Y6Pb3O2 (I4/mmm)

Y6Pb3O2 was built from La6Sn3O2 (I4/mmm) by replacing Sn by Pb, then replacing La by Y.

Method
r2SCAN: meta-GGA DFT (our DFT code), gave the structure
HSE06: hybrid DFT (our DFT code), relaxed for itself
PBEsol: plane-wave DFT (VASP), relaxed for itself
MACE-MPA-0: machine-learned potential, relaxed for itself

Computing times, on virtual CPUs of a shared AMD EPYC server
Method | k-points | One run
r2SCAN (our DFT code) | 6×6×6 | 62 s on 1 CPU
r2SCAN (VASP) | 6×6×6 | not given
PBEsol (VASP) | 6×6×6 | not given
r2SCAN (our DFT code, second run) | 6×6×6 | 50 s on 1 CPU
HSE06 (our DFT code) | 6×6×6 | 42 s on 8 CPUs
MACE-MPA-0 | n/a | under 1 s on 1 CPU
One run is the wall time to compute the 11-atom cell from scratch, at fixed geometry with those k-points, plus any analysis of its bands, orbitals and charges, which differs between methods.

HSE06 tends to make a metal's bands too wide and its moments too large, so a GGA is often nearer to measurement. The density of states is a broadened average over interpolated bands, and can be 20% or more from the value at the Fermi level itself.

Structure
data_Y6Pb3O2
_symmetry_space_group_name_H-M 'I4/mmm'
_symmetry_Int_Tables_number 139
_cell_length_a 4.657
_cell_length_b 4.657
_cell_length_c 25.132
_cell_angle_alpha 90
_cell_angle_beta 90
_cell_angle_gamma 90
loop_
_atom_site_label
_atom_site_fract_x
_atom_site_fract_y
_atom_site_fract_z
O1 0 0 0.4004
Pb1 0 0 0
Pb2 0 0 0.1798
Y1 0 0 0.3066
Y2 0 0.5 0.0837

Stability
At 0 K, LDA in our DFT code finds no imaginary vibration at the zone centre.

Properties
Formation energy (eV/atom): r2SCAN gives −1.638, HSE06 gives −1.565, PBEsol gives −1.508, MACE-MPA-0 gives −1.450
Volume per atom (Å³): r2SCAN gives 24.77, HSE06 gives 24.67, PBEsol gives 24.03, MACE-MPA-0 gives 25.19
Bulk modulus (GPa): MACE-MPA-0 gives 55
Density of states within 0.4 eV of E_F (states/eV per atom): r2SCAN gives 0.50, HSE06 gives 0.43, PBEsol gives 0.52
Shear modulus (GPa): MACE-MPA-0 gives 27
Debye temperature from elasticity (K): MACE-MPA-0 gives 220
Highest phonon at Γ (cm⁻¹): HSE06 gives 344, MACE-MPA-0 gives 301

It has no band gap in r2SCAN, and the states at the Fermi level are mainly Y d. It has none in HSE06 either. LDA in our DFT code disagrees on the bulk modulus, giving 83 GPa.